Relaxed structures: AlNbO4

A uniaxial stress strained AlNbO4 along [010]. Positive strain is tensile. Indices refer to the conventional cell of the ordered crystal (C2/m). The atoms and the rest of the lattice relaxed, so that the only stress is the imposed one.

AlNbO4 (C2/m), -1.6% uniaxial strain along [010], relaxed in r2SCAN (VASP):
{"group": "C2/m", "cell": {"a": 12.214, "b": 3.704, "c": 6.503, "beta": 108.0}, "sites": [["Al", "4i", 0.2007, 0, 0.8233], ["Nb", "4i", 0.104, 0, 0.2376], ["O", "4i", 0.057, 0, 0.8627], ["O", "4i", 0.1396, 0, 0.5266], ["O", "4i", 0.144, 0.5, 0.2035], ["O", "4i", 0.2366, 0.5, 0.8578]]}

AlNbO4 (C2/m), -1.6% uniaxial strain along [010], relaxed in PBEsol (VASP):
{"group": "C2/m", "cell": {"a": 12.234, "b": 3.705, "c": 6.491, "beta": 108.0}, "sites": [["Al", "4i", 0.2004, 0, 0.8224], ["Nb", "4i", 0.1041, 0, 0.2352], ["O", "4i", 0.0568, 0, 0.8635], ["O", "4i", 0.1394, 0, 0.5249], ["O", "4i", 0.1438, 0.5, 0.203], ["O", "4i", 0.2368, 0.5, 0.8571]]}

AlNbO4 (C2/m), -0.8% uniaxial strain along [010], relaxed in r2SCAN (VASP):
{"group": "C2/m", "cell": {"a": 12.173, "b": 3.734, "c": 6.492, "beta": 107.89}, "sites": [["Al", "4i", 0.2013, 0, 0.8234], ["Nb", "4i", 0.1044, 0, 0.2373], ["O", "4i", 0.0571, 0, 0.8626], ["O", "4i", 0.1402, 0, 0.5267], ["O", "4i", 0.1433, 0.5, 0.2036], ["O", "4i", 0.2367, 0.5, 0.8581]]}

AlNbO4 (C2/m), -0.8% uniaxial strain along [010], relaxed in PBEsol (VASP):
{"group": "C2/m", "cell": {"a": 12.192, "b": 3.735, "c": 6.482, "beta": 107.91}, "sites": [["Al", "4i", 0.2011, 0, 0.8226], ["Nb", "4i", 0.1045, 0, 0.235], ["O", "4i", 0.0569, 0, 0.863], ["O", "4i", 0.1401, 0, 0.525], ["O", "4i", 0.143, 0.5, 0.2029], ["O", "4i", 0.2369, 0.5, 0.8574]]}

AlNbO4 (C2/m), +0.8% uniaxial strain along [010], relaxed in r2SCAN (VASP):
{"group": "C2/m", "cell": {"a": 12.096, "b": 3.794, "c": 6.471, "beta": 107.69}, "sites": [["Al", "4i", 0.2026, 0, 0.8236], ["Nb", "4i", 0.105, 0, 0.2366], ["O", "4i", 0.0574, 0, 0.8623], ["O", "4i", 0.1414, 0, 0.5267], ["O", "4i", 0.142, 0.5, 0.2038], ["O", "4i", 0.2369, 0.5, 0.8586]]}

AlNbO4 (C2/m), +0.8% uniaxial strain along [010], relaxed in PBEsol (VASP):
{"group": "C2/m", "cell": {"a": 12.114, "b": 3.795, "c": 6.461, "beta": 107.69}, "sites": [["Al", "4i", 0.2025, 0, 0.8228], ["Nb", "4i", 0.1051, 0, 0.2344], ["O", "4i", 0.0571, 0, 0.8627], ["O", "4i", 0.1413, 0, 0.5251], ["O", "4i", 0.1416, 0.5, 0.2032], ["O", "4i", 0.237, 0.5, 0.858]]}

AlNbO4 (C2/m), +1.6% uniaxial strain along [010], relaxed in r2SCAN (VASP):
{"group": "C2/m", "cell": {"a": 12.06, "b": 3.824, "c": 6.461, "beta": 107.58}, "sites": [["Al", "4i", 0.2033, 0, 0.8237], ["Nb", "4i", 0.1053, 0, 0.2362], ["O", "4i", 0.0575, 0, 0.8622], ["O", "4i", 0.1414, 0.5, 0.2039], ["O", "4i", 0.1419, 0, 0.5267], ["O", "4i", 0.237, 0.5, 0.8588]]}

AlNbO4 (C2/m), +1.6% uniaxial strain along [010], relaxed in PBEsol (VASP):
{"group": "C2/m", "cell": {"a": 12.078, "b": 3.825, "c": 6.451, "beta": 107.6}, "sites": [["Al", "4i", 0.2031, 0, 0.8229], ["Nb", "4i", 0.1054, 0, 0.2339], ["O", "4i", 0.0573, 0, 0.8628], ["O", "4i", 0.1409, 0.5, 0.2034], ["O", "4i", 0.1418, 0, 0.525], ["O", "4i", 0.2371, 0.5, 0.8582]]}

AlNbO4 (C2/m), +1.6% uniaxial strain along [010], other dimensions held, relaxed in r2SCAN (VASP):
{"group": "C2/m", "cell": {"a": 12.134, "b": 3.824, "c": 6.481, "beta": 107.78}, "sites": [["Al", "4i", 0.2029, 0, 0.8236], ["Nb", "4i", 0.1053, 0, 0.236], ["O", "4i", 0.0571, 0, 0.8615], ["O", "4i", 0.1418, 0.5, 0.2039], ["O", "4i", 0.142, 0, 0.5261], ["O", "4i", 0.2374, 0.5, 0.8592]]}

AlNbO4 (C2/m), +1.6% uniaxial strain along [010], other dimensions held, relaxed in PBEsol (VASP):
{"group": "C2/m", "cell": {"a": 12.153, "b": 3.825, "c": 6.47, "beta": 107.8}, "sites": [["Al", "4i", 0.2027, 0, 0.8227], ["Nb", "4i", 0.1054, 0, 0.2337], ["O", "4i", 0.0568, 0, 0.8621], ["O", "4i", 0.1414, 0.5, 0.2033], ["O", "4i", 0.1419, 0, 0.5245], ["O", "4i", 0.2375, 0.5, 0.8585]]}
